Relaxed structures: SrLaO4

The Sr and La atoms of SrLaO4 were arranged in different patterns on the sites that they share. All patterns used one cell of 12 atoms with 4 of these sites, and the atoms and the lattice relaxed.

SrLaO4 (Cm), relaxed in r2SCAN:
{"group": "Cm", "cell": {"a": 6.995, "b": 4.094, "c": 6.812, "beta": 96.83}, "sites": [["La", "2a", 0.3831, 0, 0.4306], ["O", "2a", 0.0415, 0, 0.3765], ["O", "2a", 0.122, 0.5, 0.7712], ["O", "2a", 0.2658, 0.5, 0.6515], ["O", "2a", 0.3469, 0, 0.0936], ["Sr", "2a", 0.4991, 0.5, 0.9917]]}

SrLaO4 (C2/m), C2/m order with 64% unlike pairs, relaxed in r2SCAN:
{"group": "C2/m", "cell": {"a": 14.599, "b": 4.088, "c": 6.968, "beta": 111.55}, "sites": [["La", "4i", 0.1398, 0.5, 0.8289], ["O", "4i", 0.0287, 0.5, 0.1034], ["O", "4i", 0.0297, 0, 0.6018], ["O", "4i", 0.1765, 0.5, 0.5416], ["O", "4i", 0.1798, 0, 0.0123], ["Sr", "4i", 0.1398, 0, 0.3329]]}

SrLaO4 (C2/m), C2/m order with 64% unlike pairs, relaxed in PBEsol:
{"group": "C2/m", "cell": {"a": 14.524, "b": 4.042, "c": 6.936, "beta": 111.97}, "sites": [["La", "4i", 0.14, 0, 0.3268], ["O", "4i", 0.0273, 0, 0.6045], ["O", "4i", 0.0293, 0.5, 0.103], ["O", "4i", 0.1766, 0, 0.0412], ["O", "4i", 0.1801, 0.5, 0.5129], ["Sr", "4i", 0.1401, 0.5, 0.832]]}

SrLaO4 (C2/m), C2/m order with 54% unlike pairs, relaxed in r2SCAN:
{"group": "C2/m", "cell": {"a": 14.601, "b": 4.076, "c": 6.976, "beta": 111.53}, "sites": [["La", "4i", 0.1071, 0, 0.4164], ["O", "4i", 0.0686, 0, 0.7103], ["O", "4i", 0.0743, 0.5, 0.2379], ["O", "4i", 0.2195, 0, 0.1473], ["O", "4i", 0.2213, 0.5, 0.6485], ["Sr", "4i", 0.1132, 0.5, 0.9206]]}

SrLaO4 (C2/m), C2/m order with 54% unlike pairs, relaxed in PBEsol:
{"group": "C2/m", "cell": {"a": 14.501, "b": 4.037, "c": 6.929, "beta": 111.77}, "sites": [["La", "4i", 0.1072, 0, 0.4174], ["O", "4i", 0.0683, 0, 0.7104], ["O", "4i", 0.0743, 0.5, 0.2376], ["O", "4i", 0.22, 0, 0.148], ["O", "4i", 0.2212, 0.5, 0.646], ["Sr", "4i", 0.1127, 0.5, 0.9212]]}
